Relaxed structures: Ge3SSeTe

In Ge3SSeTe, a fraction x of the Ge atoms was replaced by Sn. Every composition used one cell of 12 atoms with 6 of these sites, and the atoms and the lattice relaxed.

Ge3SSeTe (Cm), relaxed in rev-vdW-DF2 (VASP):
{"group": "Cm", "cell": {"a": 7.257, "b": 4.016, "c": 9.781, "beta": 91.58}, "sites": [["Ge", "2a", 0.0095, 0, 0.0226], ["Ge", "2a", 0.1745, 0.5, 0.3239], ["Ge", "2a", 0.337, 0, 0.6516], ["S", "2a", 0.2916, 0, 0.1821], ["Se", "2a", 0.4647, 0.5, 0.4966], ["Te", "2a", 0.1387, 0.5, 0.8442]]}

Ge3SSeTe (Cm), relaxed in r2SCAN (our DFT code):
{"group": "Cm", "cell": {"a": 7.681, "b": 3.973, "c": 9.681, "beta": 94.17}, "sites": [["Ge", "2a", 0.0223, 0, 0.0183], ["Ge", "2a", 0.1812, 0.5, 0.3234], ["Ge", "2a", 0.3463, 0, 0.6506], ["S", "2a", 0.2783, 0, 0.1853], ["Se", "2a", 0.4528, 0.5, 0.4991], ["Te", "2a", 0.135, 0.5, 0.8444]]}

Ge3SSeTe (Cm), relaxed in HSE06 (our DFT code):
{"group": "Cm", "cell": {"a": 7.533, "b": 3.97, "c": 9.694, "beta": 93.5}, "sites": [["Ge", "2a", 0.0195, 0, 0.0195], ["Ge", "2a", 0.1798, 0.5, 0.3236], ["Ge", "2a", 0.3439, 0, 0.6509], ["S", "2a", 0.2816, 0, 0.1841], ["Se", "2a", 0.4558, 0.5, 0.4988], ["Te", "2a", 0.1355, 0.5, 0.8441]]}

Ge3SSeTe (Cm), relaxed in PBE0-1/3 (our DFT code) (doubtful: it relaxed to a cell whose proportions differ from the given one's by over 8%):
{"group": "Cm", "cell": {"a": 7.727, "b": 3.941, "c": 9.653, "beta": 94.85}, "sites": [["Ge", "2a", 0.0228, 0, 0.0183], ["Ge", "2a", 0.1818, 0.5, 0.3231], ["Ge", "2a", 0.3467, 0, 0.6501], ["S", "2a", 0.2784, 0, 0.1853], ["Se", "2a", 0.4524, 0.5, 0.4996], ["Te", "2a", 0.1337, 0.5, 0.8446]]}

Ge3SSeTe (Cm), relaxed in optB88-vdW (CP2K):
{"group": "Cm", "cell": {"a": 7.681, "b": 4.057, "c": 9.88, "beta": 93.32}, "sites": [["Ge", "2a", 0.0176, 0, 0.0206], ["Ge", "2a", 0.1803, 0.5, 0.3232], ["Ge", "2a", 0.3452, 0, 0.6502], ["S", "2a", 0.2827, 0, 0.1834], ["Se", "2a", 0.4568, 0.5, 0.4981], ["Te", "2a", 0.1334, 0.5, 0.8454]]}

SnGe2SSeTe (Cm), relaxed in PBEsol (our DFT code):
{"group": "Cm", "cell": {"a": 20.404, "b": 4.041, "c": 7.453, "beta": 109.65}, "sites": [["Ge", "2a", 0.1749, 0, 0.4909], ["Ge", "2a", 0.3387, 0, 0.9808], ["Ge", "2a", 0.3398, 0.5, 0.5377], ["Ge", "2a", 0.488, 0.5, 0.9855], ["S", "2a", 0.4053, 0.5, 0.1576], ["S", "2a", 0.4055, 0, 0.7484], ["Se", "2a", 0.249, 0.5, 0.7007], ["Se", "2a", 0.2608, 0, 0.2638], ["Sn", "2a", 0.181, 0.5, 0.0273], ["Sn", "2a", 0.4819, 0, 0.484], ["Te", "2a", 0.0745, 0.5, 0.2214], ["Te", "2a", 0.0795, 0, 0.7131]]}

SnGe2SSeTe (Cm), relaxed in HSE06 (our DFT code) (doubtful: it relaxed to a cell whose proportions differ from the given one's by over 8%):
{"group": "Cm", "cell": {"a": 20.36, "b": 3.988, "c": 8.297, "beta": 108.37}, "sites": [["Ge", "2a", 0.0054, 0, 0.0031], ["Ge", "2a", 0.1552, 0, 0.4334], ["Ge", "2a", 0.1631, 0.5, 0.0439], ["Ge", "2a", 0.3249, 0.5, 0.512], ["S", "2a", 0.0984, 0, 0.8877], ["S", "2a", 0.1, 0.5, 0.2489], ["Se", "2a", 0.2422, 0.5, 0.717], ["Se", "2a", 0.2574, 0, 0.3264], ["Sn", "2a", 0.0117, 0.5, 0.5054], ["Sn", "2a", 0.3111, 0, 0.9257], ["Te", "2a", 0.4212, 0.5, 0.3051], ["Te", "2a", 0.4303, 0, 0.7805]]}

SnGe2SSeTe (Cm), relaxed in optB88-vdW (CP2K):
{"group": "Cm", "cell": {"a": 21.225, "b": 4.123, "c": 7.94, "beta": 108.34}, "sites": [["Ge", "2a", 0.0084, 0, 0.0065], ["Ge", "2a", 0.1587, 0.5, 0.0178], ["Ge", "2a", 0.1598, 0, 0.4504], ["Ge", "2a", 0.3233, 0.5, 0.5013], ["S", "2a", 0.0942, 0, 0.8557], ["S", "2a", 0.1, 0.5, 0.2609], ["Se", "2a", 0.243, 0.5, 0.7449], ["Se", "2a", 0.2545, 0, 0.3086], ["Sn", "2a", 0.012, 0.5, 0.5043], ["Sn", "2a", 0.3172, 0, 0.9565], ["Te", "2a", 0.4207, 0.5, 0.2954], ["Te", "2a", 0.4291, 0, 0.7867]]}

Sn3Ge3S2Se2Te2 (Cm), relaxed in PBEsol (our DFT code):
{"group": "Cm", "cell": {"a": 21.212, "b": 4.104, "c": 7.32, "beta": 109.54}, "sites": [["Ge", "2a", 0.1732, 0, 0.5163], ["Ge", "2a", 0.3358, 0, 0.0208], ["Ge", "2a", 0.4875, 0, 0.4898], ["S", "2a", 0.404, 0.5, 0.2066], ["S", "2a", 0.4175, 0, 0.7039], ["Se", "2a", 0.2496, 0.5, 0.7226], ["Se", "2a", 0.255, 0, 0.2205], ["Sn", "2a", 0.1719, 0.5, 0.995], ["Sn", "2a", 0.3383, 0.5, 0.5012], ["Sn", "2a", 0.4885, 0.5, 0.994], ["Te", "2a", 0.0744, 0, 0.7004], ["Te", "2a", 0.0832, 0.5, 0.24]]}

Sn3Ge3S2Se2Te2 (Cm), relaxed in rev-vdW-DF2 (VASP):
{"group": "Cm", "cell": {"a": 21.492, "b": 4.157, "c": 7.443, "beta": 109.42}, "sites": [["Ge", "2a", 0.0121, 0.5, 0.5078], ["Ge", "2a", 0.164, 0.5, 0.9792], ["Ge", "2a", 0.3267, 0.5, 0.4832], ["S", "2a", 0.0831, 0.5, 0.2964], ["S", "2a", 0.0958, 0, 0.7947], ["Se", "2a", 0.2452, 0.5, 0.7808], ["Se", "2a", 0.2506, 0, 0.2788], ["Sn", "2a", 0.0113, 0, 0.0049], ["Sn", "2a", 0.1619, 0, 0.4981], ["Sn", "2a", 0.3278, 0, 0.0038], ["Te", "2a", 0.4171, 0, 0.7624], ["Te", "2a", 0.4253, 0.5, 0.2989]]}

Sn3Ge3S2Se2Te2 (Cm), relaxed in HSE06 (our DFT code) (doubtful: it relaxed to a cell whose proportions differ from the given one's by over 8%):
{"group": "Cm", "cell": {"a": 21.314, "b": 4.079, "c": 8.013, "beta": 108.94}, "sites": [["Ge", "2a", 0.1739, 0, 0.5512], ["Ge", "2a", 0.3428, 0, 0.0512], ["Ge", "2a", 0.4927, 0, 0.4933], ["S", "2a", 0.4029, 0.5, 0.2289], ["S", "2a", 0.4149, 0, 0.6516], ["Se", "2a", 0.2429, 0.5, 0.7274], ["Se", "2a", 0.2536, 0, 0.1899], ["Sn", "2a", 0.1738, 0.5, 0.9859], ["Sn", "2a", 0.3389, 0.5, 0.4866], ["Sn", "2a", 0.4901, 0.5, 0.0195], ["Te", "2a", 0.0724, 0, 0.7035], ["Te", "2a", 0.08, 0.5, 0.222]]}

Sn3Ge3S2Se2Te2 (Cm), relaxed in optB88-vdW (CP2K):
{"group": "Cm", "cell": {"a": 21.669, "b": 4.21, "c": 7.883, "beta": 108.94}, "sites": [["Ge", "2a", 0.0103, 0.5, 0.4996], ["Ge", "2a", 0.1621, 0.5, 0.9678], ["Ge", "2a", 0.3256, 0.5, 0.4697], ["S", "2a", 0.0839, 0.5, 0.3145], ["S", "2a", 0.0965, 0, 0.797], ["Se", "2a", 0.2458, 0.5, 0.7929], ["Se", "2a", 0.2529, 0, 0.2865], ["Sn", "2a", 0.0102, 0, 0.9927], ["Sn", "2a", 0.1622, 0, 0.4951], ["Sn", "2a", 0.3275, 0, 0.998], ["Te", "2a", 0.4186, 0, 0.7735], ["Te", "2a", 0.4254, 0.5, 0.3017]]}

Sn5GeS2Se2Te2 (Cm), relaxed in r2SCAN (our DFT code):
{"group": "Cm", "cell": {"a": 21.659, "b": 4.223, "c": 7.867, "beta": 109.0}, "sites": [["Ge", "2a", 0.1611, 0, 0.464], ["S", "2a", 0.0909, 0, 0.8125], ["S", "2a", 0.097, 0.5, 0.2991], ["Se", "2a", 0.244, 0, 0.2988], ["Se", "2a", 0.2473, 0.5, 0.7683], ["Sn", "2a", 0.0118, 0, 0.0115], ["Sn", "2a", 0.0139, 0.5, 0.4976], ["Sn", "2a", 0.1633, 0.5, 0.9858], ["Sn", "2a", 0.3237, 0.5, 0.5004], ["Sn", "2a", 0.324, 0, 0.9767], ["Te", "2a", 0.4217, 0.5, 0.2888], ["Te", "2a", 0.4223, 0, 0.7854]]}

Sn5GeS2Se2Te2 (Cm), relaxed in HSE06 (our DFT code):
{"group": "Cm", "cell": {"a": 21.71, "b": 4.216, "c": 7.807, "beta": 109.18}, "sites": [["Ge", "2a", 0.1622, 0, 0.4662], ["S", "2a", 0.0897, 0, 0.8097], ["S", "2a", 0.0968, 0.5, 0.2982], ["Se", "2a", 0.2436, 0, 0.2961], ["Se", "2a", 0.2468, 0.5, 0.7667], ["Sn", "2a", 0.0125, 0, 0.0138], ["Sn", "2a", 0.0143, 0.5, 0.4994], ["Sn", "2a", 0.1631, 0.5, 0.9868], ["Sn", "2a", 0.3242, 0.5, 0.5012], ["Sn", "2a", 0.3244, 0, 0.9775], ["Te", "2a", 0.4214, 0.5, 0.2883], ["Te", "2a", 0.422, 0, 0.785]]}

Sn5GeS2Se2Te2 (Cm), relaxed in optB88-vdW (CP2K):
{"group": "Cm", "cell": {"a": 22.152, "b": 4.309, "c": 7.913, "beta": 109.07}, "sites": [["Ge", "2a", 0.337, 0.5, 0.5244], ["S", "2a", 0.4027, 0, 0.6899], ["S", "2a", 0.4106, 0.5, 0.2034], ["Se", "2a", 0.2534, 0, 0.2286], ["Se", "2a", 0.2562, 0.5, 0.7081], ["Sn", "2a", 0.1749, 0.5, 0.0168], ["Sn", "2a", 0.1757, 0, 0.5073], ["Sn", "2a", 0.3376, 0, 0.0176], ["Sn", "2a", 0.4865, 0, 0.4967], ["Sn", "2a", 0.4881, 0.5, 0.9908], ["Te", "2a", 0.0776, 0.5, 0.2131], ["Te", "2a", 0.0787, 0, 0.7144]]}

Sn3SSeTe (Cm), relaxed in r2SCAN (our DFT code):
{"group": "Cm", "cell": {"a": 7.751, "b": 4.284, "c": 10.405, "beta": 91.53}, "sites": [["S", "2a", 0.2918, 0, 0.1816], ["Se", "2a", 0.4649, 0.5, 0.4967], ["Sn", "2a", 0.0088, 0, 0.0223], ["Sn", "2a", 0.1758, 0.5, 0.325], ["Sn", "2a", 0.3359, 0, 0.6522], ["Te", "2a", 0.1388, 0.5, 0.8432]]}

Sn3SSeTe (Cm), relaxed in HSE06 (our DFT code):
{"group": "Cm", "cell": {"a": 7.73, "b": 4.278, "c": 10.414, "beta": 91.45}, "sites": [["S", "2a", 0.2926, 0, 0.1802], ["Se", "2a", 0.4652, 0.5, 0.4967], ["Sn", "2a", 0.0084, 0, 0.0231], ["Sn", "2a", 0.1759, 0.5, 0.3253], ["Sn", "2a", 0.3356, 0, 0.6529], ["Te", "2a", 0.1383, 0.5, 0.8427]]}

Sn3SSeTe (Cm), relaxed in PBE0-1/3 (our DFT code):
{"group": "Cm", "cell": {"a": 7.922, "b": 4.246, "c": 10.384, "beta": 92.82}, "sites": [["S", "2a", 0.2878, 0, 0.1827], ["Se", "2a", 0.4604, 0.5, 0.4987], ["Sn", "2a", 0.0133, 0, 0.0209], ["Sn", "2a", 0.1797, 0.5, 0.3238], ["Sn", "2a", 0.3394, 0, 0.6512], ["Te", "2a", 0.1353, 0.5, 0.8437]]}

Sn3SSeTe (Cm), relaxed in optB88-vdW (CP2K):
{"group": "Cm", "cell": {"a": 7.887, "b": 4.362, "c": 10.626, "beta": 91.57}, "sites": [["S", "2a", 0.2934, 0, 0.181], ["Se", "2a", 0.4656, 0.5, 0.4974], ["Sn", "2a", 0.0075, 0, 0.0212], ["Sn", "2a", 0.1741, 0.5, 0.3249], ["Sn", "2a", 0.3372, 0, 0.6527], ["Te", "2a", 0.1383, 0.5, 0.8438]]}
